Relaxed structures: SrMg2Pt

In SrMg2Pt, one Pt atom in 8 was replaced by Fe, Ir or Au. All runs used one cell of 32 atoms, in which the atoms and the lattice relaxed.

SrMg2Pt (R3m), relaxed in PBEsol:
{"group": "R3m", "cell": {"a": 4.616, "c": 16.646}, "sites": [["Mg", "3a", 0, 0, 0.1986], ["Mg", "3a", 0, 0, 0.469], ["Pt", "3a", 0, 0, 0.812], ["Sr", "3a", 0, 0, 0.0006]]}

SrMg2Pt (R3m), relaxed in HSE06:
{"group": "R3m", "cell": {"a": 4.64, "c": 17.121}, "sites": [["Mg", "3a", 0, 0, 0.5299], ["Mg", "3a", 0, 0, 0.8036], ["Pt", "3a", 0, 0, 0.1864], ["Sr", "3a", 0, 0, 0.9999]]}

Fe substituting for Pt in SrMg2Pt (R3m), 1 in 8, spin-polarized, relaxed in r2SCAN:
{"group": "R3m", "cell": {"a": 9.32, "c": 33.936}, "sites": [["Fe", "3a", 0, 0, 0.0979], ["Mg", "3a", 0, 0, 0.2645], ["Mg", "3a", 0, 0, 0.4011], ["Mg", "3a", 0, 0, 0.7655], ["Mg", "3a", 0, 0, 0.9029], ["Mg", "9b", 0.0007, 0.5003, 0.9018], ["Mg", "9b", 0.0009, 0.5004, 0.2642], ["Mg", "9b", 0.0065, 0.5033, 0.4022], ["Mg", "9b", 0.1686, 0.3372, 0.0972], ["Pt", "3a", 0, 0, 0.592], ["Pt", "9b", 0.0002, 0.5001, 0.5937], ["Pt", "9b", 0.1667, 0.3335, 0.426], ["Sr", "3a", 0, 0, 0.4993], ["Sr", "3a", 0, 0, 0.9997], ["Sr", "9b", 0.0007, 0.5003, 0.9997], ["Sr", "9b", 0.0053, 0.5026, 0.5007]]}

Fe substituting for Pt in SrMg2Pt (R3m), 1 in 8, spin-polarized, relaxed in PBEsol:
{"group": "R3m", "cell": {"a": 9.253, "c": 33.198}, "sites": [["Fe", "3a", 0, 0, 0.904], ["Mg", "3a", 0, 0, 0.0985], ["Mg", "3a", 0, 0, 0.2363], ["Mg", "3a", 0, 0, 0.5994], ["Mg", "3a", 0, 0, 0.7343], ["Mg", "9b", 0.0003, 0.5002, 0.2344], ["Mg", "9b", 0.0012, 0.5006, 0.5994], ["Mg", "9b", 0.1671, 0.3342, 0.0683], ["Mg", "9b", 0.1674, 0.3347, 0.4329], ["Pt", "3a", 0, 0, 0.4066], ["Pt", "9b", 0.0001, 0.5001, 0.9061], ["Pt", "9b", 0.1667, 0.3335, 0.7391], ["Sr", "3a", 0, 0, 0.0004], ["Sr", "3a", 0, 0, 0.5003], ["Sr", "9b", 0.1668, 0.3336, 0.3337], ["Sr", "9b", 0.1691, 0.3382, 0.8333]]}

Fe substituting for Pt in SrMg2Pt (R3m), 1 in 8, spin-polarized, relaxed in HSE06:
{"group": "R3m", "cell": {"a": 9.365, "c": 33.968}, "sites": [["Fe", "3a", 0, 0, 0.0996], ["Mg", "3a", 0, 0, 0.2635], ["Mg", "3a", 0, 0, 0.4011], ["Mg", "3a", 0, 0, 0.7669], ["Mg", "3a", 0, 0, 0.9029], ["Mg", "9b", 0.0008, 0.5004, 0.2642], ["Mg", "9b", 0.0112, 0.5056, 0.4021], ["Mg", "9b", 0.1668, 0.3335, 0.2351], ["Mg", "9b", 0.1693, 0.3387, 0.0963], ["Pt", "3a", 0, 0, 0.5921], ["Pt", "9b", 0.0003, 0.5001, 0.5939], ["Pt", "9b", 0.1669, 0.3338, 0.426], ["Sr", "3a", 0, 0, 0.4992], ["Sr", "3a", 0, 0, 0.9997], ["Sr", "9b", 0.0014, 0.5007, 0.9996], ["Sr", "9b", 0.0062, 0.5031, 0.501]]}

Ir substituting for Pt in SrMg2Pt (R3m), 1 in 8, relaxed in r2SCAN:
{"group": "R3m", "cell": {"a": 9.25, "c": 34.025}, "sites": [["Ir", "3a", 0, 0, 0.9058], ["Mg", "3a", 0, 0, 0.0983], ["Mg", "3a", 0, 0, 0.2372], ["Mg", "3a", 0, 0, 0.5982], ["Mg", "3a", 0, 0, 0.7343], ["Mg", "9b", 0.0005, 0.5002, 0.7349], ["Mg", "9b", 0.0059, 0.5029, 0.5981], ["Mg", "9b", 0.1668, 0.3336, 0.4314], ["Mg", "9b", 0.1673, 0.3346, 0.5684], ["Pt", "3a", 0, 0, 0.4066], ["Pt", "9b", 0.0004, 0.5002, 0.407], ["Pt", "9b", 0.1669, 0.3339, 0.24], ["Sr", "3a", 0, 0, 0.5002], ["Sr", "3a", 0, 0, 0.999], ["Sr", "9b", 0.0013, 0.5006, 0.9998], ["Sr", "9b", 0.004, 0.502, 0.5008]]}

Ir substituting for Pt in SrMg2Pt (R3m), 1 in 8, relaxed in PBEsol:
{"group": "R3m", "cell": {"a": 9.223, "c": 33.231}, "sites": [["Ir", "3a", 0, 0, 0.905], ["Mg", "3a", 0, 0, 0.0995], ["Mg", "3a", 0, 0, 0.2362], ["Mg", "3a", 0, 0, 0.5995], ["Mg", "3a", 0, 0, 0.7339], ["Mg", "9b", 0, 0.5, 0.0991], ["Mg", "9b", 0.0006, 0.5003, 0.7343], ["Mg", "9b", 0.0055, 0.5027, 0.5992], ["Mg", "9b", 0.1673, 0.3345, 0.568], ["Pt", "3a", 0, 0, 0.4058], ["Pt", "9b", 0.0004, 0.5002, 0.4062], ["Pt", "9b", 0.1669, 0.3339, 0.2393], ["Sr", "3a", 0, 0, 0.5003], ["Sr", "3a", 0, 0, 0.9992], ["Sr", "9b", 0.0014, 0.5007, 0.0001], ["Sr", "9b", 0.0049, 0.5024, 0.5009]]}

Ir substituting for Pt in SrMg2Pt (R3m), 1 in 8, relaxed in HSE06:
{"group": "R3m", "cell": {"a": 9.265, "c": 34.183}, "sites": [["Ir", "3a", 0, 0, 0.0939], ["Mg", "3a", 0, 0, 0.2658], ["Mg", "3a", 0, 0, 0.4019], ["Mg", "3a", 0, 0, 0.7623], ["Mg", "3a", 0, 0, 0.9017], ["Mg", "9b", 0.0003, 0.5002, 0.9019], ["Mg", "9b", 0.0018, 0.5009, 0.765], ["Mg", "9b", 0.1669, 0.3339, 0.5985], ["Mg", "9b", 0.1702, 0.3404, 0.7352], ["Pt", "3a", 0, 0, 0.5935], ["Pt", "9b", 0.0006, 0.5003, 0.0934], ["Pt", "9b", 0.1669, 0.3338, 0.9263], ["Sr", "3a", 0, 0, 0.0012], ["Sr", "3a", 0, 0, 0.4999], ["Sr", "9b", 0.1673, 0.3346, 0.3336], ["Sr", "9b", 0.1686, 0.3371, 0.8324]]}

Au substituting for Pt in SrMg2Pt (R3m), 1 in 8, relaxed in r2SCAN:
{"group": "R3m", "cell": {"a": 9.309, "c": 33.98}, "sites": [["Au", "3a", 0, 0, 0.9047], ["Mg", "3a", 0, 0, 0.0983], ["Mg", "3a", 0, 0, 0.2325], ["Mg", "3a", 0, 0, 0.5983], ["Mg", "3a", 0, 0, 0.7359], ["Mg", "9b", 0.0004, 0.5002, 0.0979], ["Mg", "9b", 0.0037, 0.5018, 0.236], ["Mg", "9b", 0.1667, 0.3335, 0.0688], ["Mg", "9b", 0.171, 0.342, 0.9314], ["Pt", "3a", 0, 0, 0.4073], ["Pt", "9b", 0.0004, 0.5002, 0.9071], ["Pt", "9b", 0.1668, 0.3336, 0.7399], ["Sr", "3a", 0, 0, 0.001], ["Sr", "3a", 0, 0, 0.5002], ["Sr", "9b", 0.1672, 0.3344, 0.8328], ["Sr", "9b", 0.1674, 0.3347, 0.3335]]}

Au substituting for Pt in SrMg2Pt (R3m), 1 in 8, relaxed in PBEsol:
{"group": "R3m", "cell": {"a": 9.277, "c": 33.188}, "sites": [["Au", "3a", 0, 0, 0.0963], ["Mg", "3a", 0, 0, 0.2646], ["Mg", "3a", 0, 0, 0.4006], ["Mg", "3a", 0, 0, 0.7677], ["Mg", "3a", 0, 0, 0.9007], ["Mg", "9b", 0.0003, 0.5001, 0.2652], ["Mg", "9b", 0.0083, 0.5042, 0.4006], ["Mg", "9b", 0.1669, 0.3337, 0.2341], ["Mg", "9b", 0.1685, 0.337, 0.098], ["Pt", "3a", 0, 0, 0.5935], ["Pt", "9b", 0.0003, 0.5002, 0.5942], ["Pt", "9b", 0.1669, 0.3339, 0.4271], ["Sr", "3a", 0, 0, 0.4996], ["Sr", "3a", 0, 0, 0.9989], ["Sr", "9b", 0.0018, 0.5009, 0.9996], ["Sr", "9b", 0.0019, 0.5009, 0.5002]]}

Au substituting for Pt in SrMg2Pt (R3m), 1 in 8, relaxed in HSE06:
{"group": "R3m", "cell": {"a": 9.343, "c": 34.025}, "sites": [["Au", "3a", 0, 0, 0.0958], ["Mg", "3a", 0, 0, 0.2639], ["Mg", "3a", 0, 0, 0.4018], ["Mg", "3a", 0, 0, 0.7674], ["Mg", "3a", 0, 0, 0.9017], ["Mg", "9b", 0.0002, 0.5001, 0.2644], ["Mg", "9b", 0.0095, 0.5047, 0.402], ["Mg", "9b", 0.1669, 0.3338, 0.2354], ["Mg", "9b", 0.1688, 0.3375, 0.0969], ["Pt", "3a", 0, 0, 0.5927], ["Pt", "9b", 0.0003, 0.5001, 0.5934], ["Pt", "9b", 0.1669, 0.3338, 0.4263], ["Sr", "3a", 0, 0, 0.4997], ["Sr", "3a", 0, 0, 0.9991], ["Sr", "9b", 0.0012, 0.5006, 0.5005], ["Sr", "9b", 0.0015, 0.5008, 0.0001]]}
